Relaxed structures: Nb4C3Si

A uniaxial stress strained Nb4C3Si along [0001]. Positive strain is tensile. Indices refer to the conventional cell of the ordered crystal (P63/mmc). The atoms and the rest of the lattice relaxed, so that the only stress is the imposed one.

Nb4C3Si (P63/mmc), relaxed in r2SCAN (VASP):
{"group": "P6_3/mmc", "cell": {"a": 3.192, "c": 22.777}, "sites": [["C", "2a", 0, 0, 0], ["C", "4f", "1/3", "2/3", 0.6136], ["Nb", "4e", 0, 0, 0.1656], ["Nb", "4f", "1/3", "2/3", 0.0578], ["Si", "2c", "1/3", "2/3", 0.25]]}

Nb4C3Si (P63/mmc), -1% uniaxial strain along [0001], relaxed in r2SCAN (VASP):
{"group": "P6_3/mmc", "cell": {"a": 3.202, "c": 22.548}, "sites": [["C", "2a", 0, 0, 0], ["C", "4f", "1/3", "2/3", 0.6139], ["Nb", "4e", 0, 0, 0.1661], ["Nb", "4f", "1/3", "2/3", 0.0579], ["Si", "2c", "1/3", "2/3", 0.25]]}

Nb4C3Si (P63/mmc), -1% uniaxial strain along [0001], relaxed in PBEsol (GPAW):
{"group": "P6_3/mmc", "cell": {"a": 3.161, "c": 22.64}, "sites": [["C", "2a", 0, 0, 0], ["C", "4f", "1/3", "2/3", 0.6132], ["Nb", "4e", 0, 0, 0.1647], ["Nb", "4f", "1/3", "2/3", 0.0574], ["Si", "2c", "1/3", "2/3", 0.25]]}

Nb4C3Si (P63/mmc), -2% uniaxial strain along [0001], relaxed in r2SCAN (VASP):
{"group": "P6_3/mmc", "cell": {"a": 3.213, "c": 22.321}, "sites": [["C", "2a", 0, 0, 0], ["C", "4f", "1/3", "2/3", 0.6142], ["Nb", "4e", 0, 0, 0.1666], ["Nb", "4f", "1/3", "2/3", 0.0581], ["Si", "2c", "1/3", "2/3", 0.25]]}

Nb4C3Si (P63/mmc), -2% uniaxial strain along [0001], relaxed in PBEsol (GPAW):
{"group": "P6_3/mmc", "cell": {"a": 3.172, "c": 22.411}, "sites": [["C", "2a", 0, 0, 0], ["C", "4f", "1/3", "2/3", 0.6135], ["Nb", "4e", 0, 0, 0.1652], ["Nb", "4f", "1/3", "2/3", 0.0576], ["Si", "2c", "1/3", "2/3", 0.25]]}

Nb4C3Si (P63/mmc), -3% uniaxial strain along [0001], relaxed in r2SCAN (VASP):
{"group": "P6_3/mmc", "cell": {"a": 3.224, "c": 22.093}, "sites": [["C", "2a", 0, 0, 0], ["C", "4f", "1/3", "2/3", 0.6144], ["Nb", "4e", 0, 0, 0.1672], ["Nb", "4f", "1/3", "2/3", 0.0584], ["Si", "2c", "1/3", "2/3", 0.25]]}

Nb4C3Si (P63/mmc), -3% uniaxial strain along [0001], relaxed in PBEsol (GPAW):
{"group": "P6_3/mmc", "cell": {"a": 3.183, "c": 22.182}, "sites": [["C", "2a", 0, 0, 0], ["C", "4f", "1/3", "2/3", 0.6138], ["Nb", "4e", 0, 0, 0.1657], ["Nb", "4f", "1/3", "2/3", 0.0578], ["Si", "2c", "1/3", "2/3", 0.25]]}

Nb4C3Si (P63/mmc), -3% uniaxial strain along [0001], other dimensions held, relaxed in r2SCAN (VASP):
{"group": "P6_3/mmc", "cell": {"a": 3.192, "c": 22.093}, "sites": [["C", "2a", 0, 0, 0], ["C", "4f", "1/3", "2/3", 0.6144], ["Nb", "4e", 0, 0, 0.1672], ["Nb", "4f", "1/3", "2/3", 0.0583], ["Si", "2c", "1/3", "2/3", 0.25]]}

Nb4C3Si (P63/mmc), -3% uniaxial strain along [0001], other dimensions held, relaxed in PBEsol (GPAW):
{"group": "P6_3/mmc", "cell": {"a": 3.15, "c": 22.182}, "sites": [["C", "2a", 0, 0, 0], ["C", "4f", "1/3", "2/3", 0.6138], ["Nb", "4e", 0, 0, 0.1658], ["Nb", "4f", "1/3", "2/3", 0.0577], ["Si", "2c", "1/3", "2/3", 0.25]]}
